Relaxed structures: Nb3Ge

In Nb3Ge, every Ge atom was replaced by Al, Si or Sn. Each began in the structure of Nb3Ge, and the atoms and the lattice relaxed within its symmetry.

Nb3Sn (Pm-3n), held on the lattice of Nb3Ge, relaxed in PBEsol (VASP):
{"group": "Pm-3n", "cell": {"a": 5.103}, "sites": [["Nb", "6c", 0, 0.5, 0.25], ["Sn", "2a", 0, 0, 0]]}
